Relaxed structures from a DFT study of Re on La's site in La2O3 (P-3m1)

They can include metastable forms and reference structures, such as a clean host or a free molecule. Learned potentials proposed many of the starting structures, and made any amorphous part.

A periodic cell (La23O36Re, charge +4), relaxed in r2SCAN:
60
Lattice="7.8705 0 -6.1266 -3.9353 6.8161 -6.1266 3.9353 6.8161 6.1266" pbc="T T T"
O 5.296 8.269 -9.993
O 5.919 5.708 -8.427
O 1.844 5.816 -8.277
La 3.831 4.672 -7.718
La 5.845 7.828 -7.499
La 1.891 8.067 -7.499
O 3.937 9.087 -7.212
O 2.161 3.412 -6.133
O 4.16 6.48 -6.052
O 7.821 6.468 -6.117
O -0.276 7.031 -6.115
O 6.081 10.587 -6.05
O 7.85 0.688 -6.004
O 6.512 3.08 -6.005
Re 7.87 2.271 -4.879
La 3.948 2.236 -4.691
La 2.109 5.564 -4.651
La -1.949 5.711 -4.688
La 7.905 9.265 -4.654
La 6.008 5.683 -4.596
La -0.049 8.997 -4.594
La 3.933 9.086 -4.638
La 5.847 12.591 -4.595
O 0.008 4.591 -4.149
O 4.103 4.48 -3.979
O 1.99 7.891 -4.022
O 5.944 8.002 -4.022
O 3.876 11.368 -4.024
O 7.838 11.534 -3.981
O 6.479 1.507 -3.866
O 7.906 3.862 -3.869
O 0 2.272 -2.45
O 3.948 2.238 -2.3
O 9.801 5.684 -2.301
O 2.028 5.554 -2.216
O 6.084 5.723 -2.153
O -0.054 8.911 -2.152
O 7.948 9.2 -2.219
O 1.834 12.502 -2.218
O 3.935 9.088 -2.081
La 1.942 1.158 -1.677
La -0.017 4.511 -1.679
La 9.873 7.961 -1.675
La 4.105 4.568 -1.59
La 1.996 7.829 -1.568
La 5.994 8.039 -1.566
La -0.06 11.204 -1.593
La 3.82 11.395 -1.573
La 8.003 4.554 -1.369
O 3.844 6.651 -0.009
O 8.191 6.944 0.006
O 1.874 10.394 -0.007
O 1.379 3.044 0.121
O 5.502 3.38 0.074
La 3.938 9.088 1.345
La 1.932 5.686 1.435
La 5.739 5.615 1.471
O 1.928 7.936 1.98
O 5.936 7.92 1.979
O 3.8 4.434 2.145

A periodic cell (La23O36Re, atomic moments summing to 1.9 μB), relaxed in r2SCAN:
60
Lattice="7.8705 0 -6.1266 -3.9353 6.8161 -6.1266 3.9353 6.8161 6.1266" pbc="T T T"
O 3.989 9.121 -8.627
O 5.898 5.751 -8.403
O 1.968 5.73 -8.258
La 1.978 8.002 -7.755
La 3.944 4.56 -7.658
La 5.923 7.968 -7.646
O 5.835 10.137 -6.251
O 5.661 3.704 -6.248
O 4.061 6.95 -6.181
O 2.123 10.151 -6.175
O 1.936 3.445 -6.07
O 0.008 6.8 -6.051
O 7.797 6.854 -6.114
La -2.011 5.617 -4.676
La 3.923 2.357 -4.574
La 1.891 5.655 -4.579
La 5.858 5.694 -4.642
La 0.119 9.062 -4.641
La 3.976 9.075 -4.614
La 7.891 9.057 -4.581
La 5.945 12.566 -4.609
Re 8.705 2.768 -4.27
O -2.052 7.97 -4.157
O 7.855 4.504 -4.079
O 7.849 11.315 -3.958
O 4.002 11.353 -3.957
O 5.655 1.083 -3.942
O -0.034 4.524 -3.916
O 3.895 4.611 -3.882
O 2.018 7.907 -3.934
O 5.925 7.954 -3.904
O 0.047 9.012 -2.255
O 5.928 5.651 -2.173
O 9.83 5.72 -2.24
O 2.016 12.491 -2.181
O -0.004 2.264 -2.121
O 1.919 5.626 -2.05
O 3.951 9.082 -2.135
O 7.893 9.052 -2.129
O 3.86 2.337 -2.012
La -0.009 11.333 -1.579
La 3.97 4.611 -1.491
La 7.917 4.561 -1.492
La 1.986 7.94 -1.496
La 5.933 7.942 -1.499
La 3.974 11.354 -1.52
La 1.901 1.084 -1.435
La -0.122 4.526 -1.44
La 9.871 7.945 -1.411
O -0.026 13.291 -0.18
O 7.867 6.716 -0.076
O 3.941 6.82 0.004
O 1.951 10.202 0.017
O 1.789 3.347 0.234
La 2.06 5.746 1.524
La 6.005 5.715 1.53
La 3.954 9.102 1.538
O 4.036 4.552 2.055
O 1.993 7.97 2.203
O 5.92 7.968 2.202

A periodic cell (La23O36Re, charge -2, atomic moments summing to 1.9 μB), relaxed in r2SCAN:
60
Lattice="7.8705 0 -6.1266 -3.9353 6.8161 -6.1266 3.9353 6.8161 6.1266" pbc="T T T"
O 3.876 9.05 -8.56
O 1.979 5.679 -8.305
O 5.914 5.722 -8.332
La 3.944 4.542 -7.664
La 1.975 7.96 -7.745
La 5.895 8.012 -7.727
O 5.614 3.612 -6.239
O 3.967 6.9 -6.161
O 5.837 10.139 -6.229
O 2.09 10.192 -6.177
O 1.916 3.43 -6.095
O 0.028 6.702 -6.093
O 7.841 6.871 -6.12
La 3.921 2.328 -4.571
La -1.981 5.624 -4.64
La 1.886 5.681 -4.581
La 5.844 5.685 -4.648
La 7.888 9.023 -4.612
La 3.941 9.08 -4.647
La 0.044 9.158 -4.631
La 5.958 12.531 -4.636
Re 8.802 2.816 -4.202
O 7.816 4.578 -4.1
O -1.953 7.909 -4.145
O 5.645 1.028 -3.967
O 7.871 11.295 -3.97
O 3.992 11.357 -3.98
O -0.015 4.51 -3.87
O 3.878 4.594 -3.895
O 1.989 7.929 -3.946
O 5.899 7.945 -3.947
O 5.905 5.654 -2.193
O 9.821 5.749 -2.168
O 0.069 9.049 -2.199
O 3.943 9.085 -2.182
O 7.868 9.05 -2.174
O 2.03 12.522 -2.161
O -0.022 2.266 -2.081
O 1.919 5.665 -2.084
O 3.884 2.302 -2.045
La 7.897 4.496 -1.585
La -0.011 11.363 -1.579
La 3.931 4.573 -1.478
La 1.985 7.946 -1.499
La 5.912 7.929 -1.518
La 3.964 11.361 -1.522
La 1.893 1.129 -1.355
La -0.058 4.516 -1.37
La 9.833 7.971 -1.404
O 7.811 6.818 -0.057
O 0.01 13.29 -0.135
O 3.983 6.844 -0.026
O 2.008 10.184 0.027
O 2.026 3.463 0.073
La 2.045 5.662 1.53
La 6.02 5.759 1.525
La 3.939 9.095 1.564
O 4.096 4.621 2.116
O 1.987 7.965 2.216
O 5.897 7.994 2.241

A periodic cell (La23O36Re, charge -4, atomic moments summing to 1.9 μB), relaxed in r2SCAN:
60
Lattice="7.8705 0 -6.1266 -3.9353 6.8161 -6.1266 3.9353 6.8161 6.1266" pbc="T T T"
O 1.86 5.704 -8.313
O 6.015 5.832 -8.232
La 2.185 8.017 -7.692
La 3.968 4.625 -7.617
La 5.955 8.051 -7.546
O 4.057 9.29 -7.028
O 5.748 3.709 -6.331
O 3.867 6.608 -6.071
O 6.431 10.312 -6
O -0.26 6.886 -5.947
O 5.852 1.062 -5.004
La 3.913 2.287 -4.662
La 5.86 5.594 -4.657
La 3.923 9.048 -4.685
La -0.077 9.173 -4.667
La 1.894 5.7 -4.644
La 7.937 9.064 -4.561
La 6.065 12.375 -4.641
La -2.035 5.869 -4.512
Re 7.583 1.538 -4.07
O 3.986 11.303 -4.073
O 3.823 4.495 -4.003
O 7.921 4.869 -3.968
O 5.907 7.943 -4.041
O 1.947 7.977 -4.045
O -0.06 4.554 -3.906
O -2.225 8.307 -3.797
O 8.001 11.287 -3.825
O 4.029 2.118 -2.302
O 5.792 5.696 -2.282
O 0.025 9.059 -2.261
O 2.09 12.499 -2.289
O 1.93 5.707 -2.23
O 3.936 9.087 -2.203
O 0.02 2.295 -2.117
O 7.875 9.044 -2.064
O 9.859 5.737 -2.033
La 3.897 4.466 -1.579
La 7.81 4.656 -1.647
La 3.924 11.325 -1.563
La 1.983 1.123 -1.487
La 5.889 7.917 -1.539
La 1.958 7.952 -1.547
La 0.094 11.362 -1.497
La 0.007 4.532 -1.424
La 9.904 8.014 -1.336
O 2.233 3.478 -0.206
O 7.531 6.68 -0.152
O 0.312 13.324 -0.169
O 2.026 10.139 -0.072
O 0.135 6.941 -0.049
O 3.917 6.87 -0.019
O 5.801 10.257 0.006
O 5.556 3.573 0.051
La 5.906 5.669 1.442
La 2.01 5.741 1.546
La 3.936 9.136 1.521
O 5.877 7.987 2.143
O 3.906 4.604 2.226
O 2.047 7.966 2.243

A periodic cell (La23O36Re, charge -3, atomic moments summing to 1 μB), relaxed in r2SCAN:
60
Lattice="7.8705 0 -6.1266 -3.9353 6.8161 -6.1266 3.9353 6.8161 6.1266" pbc="T T T"
O 3.905 9.047 -8.589
O 1.985 5.679 -8.327
O 5.913 5.699 -8.307
La 5.908 8.018 -7.754
La 3.934 4.538 -7.665
La 1.999 7.963 -7.748
O 5.585 3.568 -6.25
O 3.928 6.903 -6.171
O 5.835 10.139 -6.223
O 2.119 10.2 -6.209
O 1.916 3.432 -6.098
O 0.051 6.647 -6.115
O 7.829 6.887 -6.136
La 3.922 9.087 -4.652
La 5.962 12.534 -4.654
La 3.922 2.324 -4.56
La -1.969 5.604 -4.631
La 1.883 5.686 -4.565
La 5.833 5.694 -4.648
La 7.882 9.019 -4.625
La -0.017 9.155 -4.622
Re 8.891 2.854 -4.206
O -1.968 7.835 -4.165
O 7.738 4.564 -4.147
O 5.654 1.028 -3.968
O 5.885 7.957 -3.96
O 7.867 11.295 -3.977
O 3.993 11.366 -3.988
O 3.872 4.59 -3.886
O 1.997 7.918 -3.924
O 0 4.5 -3.84
O 5.9 5.667 -2.198
O 0.092 9.053 -2.162
O 3.943 9.098 -2.19
O 7.848 9.06 -2.195
O -0.014 2.269 -2.05
O 1.922 5.659 -2.059
O 9.803 5.773 -2.14
O 2.031 12.527 -2.15
O 3.894 2.289 -2.031
La 7.897 4.478 -1.634
La -0.036 11.369 -1.604
La 3.942 4.566 -1.457
La 1.998 7.944 -1.485
La 5.903 7.936 -1.523
La 3.969 11.37 -1.522
La 9.814 7.989 -1.402
La 1.895 1.12 -1.33
La -0.054 4.52 -1.345
O -0.001 13.292 -0.142
O 4.024 6.868 -0.04
O 7.792 6.876 -0.043
O 2.037 10.171 0.04
O 2.07 3.479 0.061
La 2.001 5.615 1.532
La 6.024 5.771 1.525
La 3.933 9.089 1.58
O 4.121 4.645 2.116
O 1.984 7.985 2.233
O 5.894 8 2.264

A periodic cell (La23O36Re, charge -1, atomic moments summing to 2.8 μB), relaxed in r2SCAN:
60
Lattice="7.8705 0 -6.1266 -3.9353 6.8161 -6.1266 3.9353 6.8161 6.1266" pbc="T T T"
O 3.949 9.097 -8.581
O 5.909 5.724 -8.359
O 1.979 5.703 -8.292
La 3.945 4.548 -7.661
La 1.984 7.98 -7.75
La 5.917 7.978 -7.694
O 5.641 3.649 -6.243
O 4.016 6.937 -6.186
O 5.841 10.138 -6.244
O 2.11 10.171 -6.178
O 1.926 3.437 -6.08
O 0.052 6.738 -6.087
O 7.821 6.894 -6.128
La -1.996 5.621 -4.651
La 3.923 2.342 -4.566
La 1.888 5.663 -4.578
La 5.852 5.687 -4.641
La 7.887 9.045 -4.596
La 0.083 9.092 -4.641
La 3.962 9.079 -4.63
La 5.947 12.548 -4.626
Re 8.724 2.778 -4.257
O -1.973 7.913 -4.17
O 7.83 4.586 -4.092
O 5.659 1.06 -3.955
O 7.86 11.309 -3.965
O 3.992 11.357 -3.968
O -0.025 4.517 -3.89
O 3.888 4.599 -3.883
O 2.008 7.914 -3.943
O 5.912 7.949 -3.923
O 5.901 5.657 -2.169
O 9.823 5.733 -2.213
O 0.056 9.033 -2.245
O 3.947 9.087 -2.158
O 2.018 12.502 -2.169
O -0.007 2.265 -2.095
O 1.919 5.641 -2.059
O 7.879 9.052 -2.147
O 3.87 2.317 -2.024
La -0.015 11.347 -1.577
La 7.899 4.542 -1.545
La 3.944 4.589 -1.476
La 1.983 7.948 -1.5
La 5.918 7.941 -1.508
La 3.972 11.363 -1.522
La 1.898 1.099 -1.392
La -0.092 4.519 -1.397
La 9.854 7.955 -1.403
O -0.022 13.298 -0.169
O 7.841 6.76 -0.067
O 3.954 6.839 -0.003
O 1.973 10.186 0.016
O 1.913 3.402 0.181
La 2.041 5.718 1.532
La 6.005 5.731 1.531
La 3.948 9.099 1.554
O 4.051 4.578 2.082
O 1.991 7.973 2.214
O 5.908 7.976 2.222

A periodic cell (La23O36Re, charge +1, atomic moments summing to 1 μB), relaxed in r2SCAN:
60
Lattice="7.8705 0 -6.1266 -3.9353 6.8161 -6.1266 3.9353 6.8161 6.1266" pbc="T T T"
O 3.97 9.108 -8.603
O 5.896 5.784 -8.446
O 1.968 5.739 -8.233
La 1.956 8.01 -7.741
La 3.961 4.572 -7.647
La 5.924 7.958 -7.586
O 5.833 10.132 -6.254
O 5.701 3.756 -6.244
O 1.943 3.437 -6.072
O 7.786 6.828 -6.102
O 4.109 6.926 -6.14
O 2.109 10.146 -6.137
O -0.029 6.844 -6.026
La -2.015 5.605 -4.706
La 5.857 5.71 -4.652
La 0.165 9.066 -4.681
La 3.919 2.366 -4.588
La 1.895 5.648 -4.595
La 3.992 9.071 -4.596
La 7.904 9.066 -4.573
La 5.952 12.577 -4.592
Re 8.618 2.723 -4.273
O -2.105 8.077 -4.13
O 7.914 4.402 -4.047
O 7.854 11.321 -3.951
O 4.015 11.352 -3.952
O 5.643 1.09 -3.924
O -0.042 4.53 -3.945
O 3.904 4.62 -3.888
O 2.025 7.908 -3.938
O 5.941 7.959 -3.893
O 9.816 5.691 -2.269
O 0.024 9.009 -2.281
O 5.956 5.638 -2.188
O 2.018 12.483 -2.193
O -0.005 2.267 -2.147
O 1.922 5.633 -2.067
O 3.951 9.072 -2.122
O 7.913 9.054 -2.121
O 3.852 2.351 -2.019
La -0.009 11.337 -1.57
La 1.901 1.085 -1.462
La -0.135 4.538 -1.477
La 3.986 4.623 -1.508
La 1.973 7.945 -1.505
La 5.95 7.935 -1.497
La 3.979 11.343 -1.52
La 7.917 4.563 -1.414
La 9.885 7.922 -1.434
O -0.02 13.305 -0.182
O 7.885 6.694 -0.083
O 3.924 6.803 0.015
O 1.936 10.23 0.029
O 1.708 3.313 0.251
La 6.004 5.702 1.527
La 2.084 5.771 1.483
La 3.963 9.104 1.516
O 4.013 4.543 2.051
O 2.002 7.96 2.19
O 5.927 7.961 2.19

A periodic cell (La23O36Re, charge +3, atomic moments summing to 1 μB), relaxed in r2SCAN:
60
Lattice="7.8705 0 -6.1266 -3.9353 6.8161 -6.1266 3.9353 6.8161 6.1266" pbc="T T T"
O 5.379 8.178 -9.987
O 5.931 5.66 -8.382
O 1.854 5.797 -8.254
La 3.837 4.647 -7.697
La 5.824 7.838 -7.563
La 1.919 8.067 -7.529
O 3.947 9.112 -7.202
O 2.146 3.415 -6.152
O 4.126 6.498 -6.059
O 7.856 6.466 -6.095
O -0.237 6.987 -6.118
O 6.101 10.6 -6.063
O 7.847 0.679 -5.999
O 6.415 3.095 -6.022
Re 7.866 2.263 -4.882
La 4.002 2.248 -4.672
La 7.896 9.252 -4.659
La 2.082 5.587 -4.649
La -1.951 5.735 -4.649
La 5.997 5.68 -4.625
La -0.09 9.009 -4.603
La 3.933 9.094 -4.642
La 5.874 12.612 -4.562
O 0.006 4.581 -4.143
O 4.087 4.492 -3.986
O 1.986 7.908 -4.018
O 5.935 7.999 -4.031
O 3.89 11.374 -4.005
O 7.848 11.521 -3.965
O 6.403 1.43 -3.851
O 7.909 3.826 -3.885
O 0.008 2.254 -2.457
O 3.952 2.254 -2.282
O 9.801 5.691 -2.308
O 2.026 5.569 -2.214
O 6.086 5.718 -2.186
O 7.942 9.181 -2.224
O 1.844 12.515 -2.201
O -0.055 8.918 -2.148
O 3.938 9.085 -2.071
La 1.955 1.177 -1.657
La 9.875 7.974 -1.671
La 0.007 4.477 -1.641
La 4.1 4.573 -1.589
La 1.99 7.843 -1.572
La 5.995 8.028 -1.568
La -0.05 11.215 -1.589
La 3.824 11.401 -1.545
La 8.005 4.585 -1.346
O 3.868 6.653 -0.009
O 8.152 6.906 -0.009
O 1.861 10.364 -0.027
O 1.486 3.059 0.11
O 5.534 3.428 0.059
La 3.953 9.085 1.345
La 1.943 5.675 1.434
La 5.764 5.624 1.489
O 1.935 7.942 1.97
O 5.957 7.929 1.98
O 3.82 4.44 2.155

A periodic cell (La23O36Re, charge +2, atomic moments summing to 1.9 μB), relaxed in r2SCAN:
60
Lattice="7.8705 0 -6.1266 -3.9353 6.8161 -6.1266 3.9353 6.8161 6.1266" pbc="T T T"
O 5.371 8.232 -9.993
O 5.917 5.709 -8.377
O 1.854 5.817 -8.265
La 3.826 4.662 -7.67
La 1.923 8.091 -7.576
La 5.842 7.868 -7.536
O 3.941 9.116 -7.183
O 2.062 3.481 -6.177
O 4.119 6.497 -6.058
O 7.812 6.555 -6.094
O -0.261 7.008 -6.066
O 7.789 0.622 -6.014
O 6.399 3.126 -6.017
O 6.112 10.559 -6.047
Re 7.865 2.305 -4.883
La 4.016 2.26 -4.621
La 2.057 5.63 -4.641
La 5.998 5.669 -4.596
La -1.979 5.79 -4.628
La -0.106 9.064 -4.617
La 3.927 9.121 -4.639
La 7.885 9.248 -4.632
La 5.883 12.649 -4.581
O -0.022 4.611 -4.116
O 4.049 4.513 -3.962
O 1.971 7.952 -4.022
O 5.918 8.008 -4.004
O 3.887 11.397 -3.994
O 7.894 3.991 -3.861
O 7.845 11.527 -3.949
O 6.289 1.444 -3.831
O -0.014 2.3 -2.42
O 9.799 5.706 -2.256
O 3.91 2.288 -2.228
O 1.995 5.631 -2.211
O 6.042 5.745 -2.167
O -0.064 8.96 -2.178
O 7.916 9.192 -2.191
O 1.852 12.533 -2.177
O 3.919 9.12 -2.1
La 1.909 1.201 -1.591
La -0.005 4.519 -1.601
La 1.979 7.895 -1.553
La 9.871 7.991 -1.611
La -0.056 11.243 -1.559
La 4.05 4.616 -1.547
La 5.953 8.047 -1.533
La 3.837 11.416 -1.531
La 7.963 4.58 -1.391
O 3.897 6.728 -0.037
O 8.099 6.922 0.016
O 1.855 10.323 -0.044
O 1.552 3.18 0.091
O 5.538 3.493 0.061
La 3.92 9.108 1.379
La 1.891 5.649 1.48
La 5.775 5.669 1.502
O 1.924 7.941 2.019
O 5.938 7.977 2.022
O 3.819 4.497 2.168

A periodic cell (La23O36Re, charge +1, atomic moments summing to 1 μB), relaxed in r2SCAN:
60
Lattice="7.8705 0 -6.1266 -3.9353 6.8161 -6.1266 3.9353 6.8161 6.1266" pbc="T T T"
O 5.907 5.731 -8.395
O 1.931 5.859 -8.362
O 3.904 9.07 -8.352
La 3.913 4.57 -7.665
La 5.867 7.936 -7.622
La 1.995 8.012 -7.524
O 5.606 3.711 -6.236
O 5.874 10.195 -6.245
O 2.061 3.484 -6.102
O -0.044 6.808 -6.062
O 7.79 6.777 -6.055
O 3.98 6.881 -6.127
O 2.07 10.189 -6.141
La -2.001 5.598 -4.682
La 4.058 2.359 -4.601
La 5.873 5.71 -4.624
La -0.012 9.021 -4.597
La 3.956 9.113 -4.562
La 7.887 9.073 -4.606
La 6.006 12.645 -4.643
La 1.937 5.623 -4.522
Re 8.21 2.474 -4.318
O 6.459 1.517 -4.169
O 7.795 4.343 -4.058
O -2.217 7.963 -4.092
O 7.828 11.344 -3.973
O 4.022 11.404 -3.999
O -0.02 4.51 -3.942
O 1.984 7.914 -3.931
O 5.895 7.977 -3.916
O 3.945 4.593 -3.833
O 9.778 5.674 -2.301
O -0.026 8.968 -2.253
O 0.013 2.251 -2.18
O 7.914 9.063 -2.196
O 1.998 12.493 -2.245
O 3.952 2.288 -2.083
O 5.997 5.699 -2.111
O 3.946 9.129 -2.116
O 1.941 5.592 -1.99
La -0.021 11.322 -1.59
La 3.967 11.42 -1.56
La 1.92 1.089 -1.492
La 7.946 4.49 -1.476
La 4.049 4.611 -1.473
La 1.985 7.935 -1.494
La 9.878 7.928 -1.488
La 5.949 8.001 -1.5
La -0.137 4.5 -1.448
O -0.034 13.267 -0.22
O 3.991 6.831 -0.028
O 1.912 10.231 -0.021
O 8.059 6.935 0.102
O 1.581 3.171 0.397
La 1.964 5.682 1.478
La 5.973 5.721 1.5
La 3.979 9.073 1.508
O 3.959 4.509 2.007
O 2.006 7.932 2.116
O 5.984 7.995 2.151

A periodic cell (La47O72Re, charge +4), relaxed in r2SCAN:
120
Lattice="-11.8058 -6.8161 0 0 -13.6322 0 -7.8705 0 12.2532" pbc="T T T"
O -7.908 -13.636 0.014
O -5.882 -10.261 0.018
O -9.819 -10.195 0.018
O -11.808 -19.774 0.144
O -10.429 -17.383 0.143
O -1.382 -10.568 0.144
O -11.796 -13.888 0.155
O -3.72 -13.502 0.156
O -8.092 -6.701 0.155
Re -11.808 -18.18 1.283
La -5.915 -14.782 1.492
La -9.867 -14.748 1.5
La -7.871 -11.364 1.522
La -3.945 -11.402 1.501
La -11.807 -11.349 1.492
La -5.887 -7.962 1.492
La -9.801 -7.945 1.5
La -1.933 -7.937 1.483
La -7.871 -4.588 1.482
La -3.933 -4.549 1.471
La -2.003 -1.119 1.483
O -7.925 -15.941 2.019
O -3.879 -9.124 2.022
O -11.807 -9.028 2.02
O -9.839 -12.525 2.147
O -5.883 -12.49 2.148
O -7.89 -9.078 2.148
O -5.934 -5.674 2.108
O -1.958 -5.716 2.11
O -3.911 -2.253 2.108
O -13.187 -18.975 2.255
O -11.805 -16.588 2.255
O -10.429 -5.346 2.253
O -13.675 -14.806 3.822
O -13.792 -7.852 3.822
O -7.951 -4.617 3.82
O -9.936 -14.806 3.853
O -5.92 -14.787 3.886
O -3.86 -11.43 3.855
O -11.809 -11.343 3.888
O -5.882 -7.961 3.887
O -9.82 -7.856 3.854
O -3.934 -4.548 3.894
O -7.871 -11.363 3.998
La -7.901 -15.939 4.571
La -13.776 -12.509 4.574
La -9.874 -12.517 4.592
La -5.871 -12.524 4.591
La -11.817 -9.052 4.572
La -7.864 -9.051 4.592
La -3.896 -9.1 4.573
La -5.908 -5.675 4.572
La -3.925 -2.273 4.572
La -13.781 -19.332 4.773
La -11.818 -15.893 4.774
La -9.82 -5.681 4.772
O -11.806 -18.18 4.995
O -11.851 -13.653 6.056
O -7.886 -13.747 6.1
O -15.682 -13.64 6.075
O -13.798 -10.175 6.075
O -9.926 -10.158 6.101
O -5.801 -10.185 6.1
O -7.861 -6.771 6.055
O -5.936 -3.46 6.074
O -3.899 -0.035 6.055
O -14.029 -16.852 6.173
O -11.844 -7.134 6.175
O -9.544 -3.289 6.173
La -7.87 -11.363 7.529
La -15.759 -18.07 7.643
La -9.734 -14.812 7.642
La -13.752 -14.731 7.639
La -15.739 -11.365 7.618
La -11.809 -11.335 7.621
La -13.818 -7.958 7.638
La -9.924 -8.025 7.641
La -5.875 -7.965 7.621
La -7.842 -4.585 7.639
La -11.806 -4.55 7.607
La -5.923 -1.16 7.623
O -9.857 -12.505 8.207
O -5.889 -12.514 8.207
O -7.864 -9.072 8.207
O -11.754 -15.924 8.253
O -13.756 -12.443 8.323
O -15.797 -9.107 8.322
O -9.875 -5.719 8.254
O -5.859 -5.726 8.323
O -13.787 -5.633 8.255
O -15.702 -15.814 8.395
O -11.904 -9.104 8.396
O -7.809 -2.355 8.396
O -7.871 -11.364 9.875
O -15.739 -11.364 10.107
O -11.806 -4.549 10.099
O -15.797 -18.098 10.154
O -17.694 -14.847 10.165
O -9.74 -14.766 10.153
O -13.663 -14.714 10.157
O -11.748 -11.313 10.165
O -9.88 -8.043 10.153
O -17.78 -7.931 10.166
O -13.877 -7.892 10.157
O -7.873 -4.672 10.157
La -17.746 -19.293 10.642
La -9.8 -12.48 10.642
La -7.872 -9.134 10.641
La -11.722 -15.932 10.723
La -15.605 -15.809 10.743
La -17.65 -12.56 10.746
La -13.749 -12.42 10.745
La -15.821 -9.113 10.744
La -11.955 -9.024 10.744
La -9.898 -5.744 10.724
La -13.797 -5.601 10.724
La -7.851 -2.442 10.744
O -11.784 -6.823 12.245
O -13.787 -3.429 12.242
O -9.847 -3.393 12.243

A periodic cell (La47O72Re, charge +2, atomic moments summing to 1.9 μB), relaxed in r2SCAN:
120
Lattice="-11.8058 -6.8161 0 0 -13.6322 0 -7.8705 0 12.2532" pbc="T T T"
O -5.925 -17.021 0.015
O -7.879 -13.632 0.021
O -9.839 -10.195 0.04
O -5.847 -10.25 0.029
O -3.927 -6.822 0.027
O -1.955 -3.342 0.016
O -11.831 -13.723 0.115
O -3.789 -13.535 0.084
O -7.986 -6.792 0.112
O -10.407 -17.358 0.361
La -3.899 -11.283 1.445
La -1.894 -1.112 1.448
La -5.889 -14.751 1.515
La -9.862 -14.723 1.507
La -11.813 -11.365 1.524
La -7.848 -11.362 1.521
La -9.874 -7.999 1.496
La -5.928 -7.955 1.52
La -2.03 -7.942 1.484
La -7.861 -4.574 1.504
La -3.938 -4.519 1.504
O -1.377 -12.136 1.826
Re -11.561 -18.02 1.855
O -7.918 -15.923 2.08
O -5.858 -12.477 2.15
O -5.927 -5.663 2.15
O -3.897 -2.236 2.136
O -11.838 -16.158 2.159
O -9.829 -12.507 2.168
O -11.821 -9.114 2.217
O -7.886 -9.099 2.18
O -3.973 -9.065 2.21
O -1.987 -5.66 2.165
O -10.094 -5.566 2.162
O -3.828 -11.397 3.85
O -11.806 -18.158 3.89
O -13.741 -14.771 3.927
O -9.892 -14.781 3.895
O -5.922 -14.781 3.932
O -13.767 -7.804 3.851
O -7.928 -4.577 3.891
O -3.953 -4.52 3.94
O -11.802 -11.364 3.972
O -7.843 -11.367 3.97
O -9.843 -7.899 3.951
O -5.92 -7.945 3.965
La -7.9 -15.916 4.593
La -13.788 -12.488 4.598
La -9.826 -12.492 4.62
La -5.855 -12.49 4.582
La -11.831 -9.072 4.616
La -7.888 -9.082 4.614
La -3.931 -9.083 4.614
La -5.911 -5.673 4.613
La -3.896 -2.244 4.572
La -13.756 -19.274 4.732
La -11.824 -15.874 4.719
La -9.846 -5.677 4.73
O -13.795 -10.136 6.04
O -15.71 -20.4 6.103
O -13.74 -17.05 6.098
O -9.885 -17.05 6.067
O -11.815 -13.672 6.117
O -7.895 -13.677 6.097
O -9.842 -10.204 6.103
O -5.815 -10.236 6.137
O -7.896 -6.786 6.135
O -3.924 -6.831 6.109
O -11.85 -6.714 6.105
O -5.951 -3.457 6.11
La -9.836 -14.756 7.65
La -13.758 -14.727 7.644
La -15.764 -11.365 7.616
La -7.884 -11.368 7.634
La -11.793 -11.335 7.62
La -9.832 -7.947 7.645
La -5.93 -1.154 7.608
La -15.811 -18.165 7.72
La -5.906 -7.991 7.68
La -13.817 -7.927 7.664
La -7.854 -4.576 7.665
La -11.838 -4.533 7.704
O -11.815 -15.899 8.309
O -13.782 -12.458 8.267
O -9.849 -12.486 8.272
O -5.935 -12.518 8.308
O -15.754 -9.107 8.267
O -11.837 -9.054 8.25
O -7.874 -9.097 8.293
O -9.861 -5.654 8.289
O -5.885 -5.742 8.333
O -7.887 -2.306 8.272
O -15.703 -15.879 8.353
O -13.835 -5.635 8.358
O -11.806 -11.358 10.045
O -17.695 -7.981 10.024
O -9.841 -7.91 10.034
O -13.724 -14.711 10.122
O -9.854 -14.74 10.067
O -15.753 -11.362 10.095
O -7.914 -11.374 10.068
O -13.859 -7.905 10.114
O -7.858 -4.63 10.115
O -11.826 -4.535 10.138
O -15.859 -18.133 10.244
O -17.725 -14.865 10.228
La -13.761 -12.427 10.728
La -15.788 -9.095 10.727
La -11.831 -9.055 10.718
La -9.855 -5.688 10.747
La -7.869 -2.3 10.727
La -17.832 -19.395 10.805
La -11.762 -15.893 10.755
La -15.641 -15.835 10.751
La -17.694 -12.541 10.763
La -9.849 -12.481 10.769
La -7.984 -9.138 10.802
La -13.823 -5.65 10.781
O -10.093 -9.965 12.135
O -7.798 -0.327 12.132
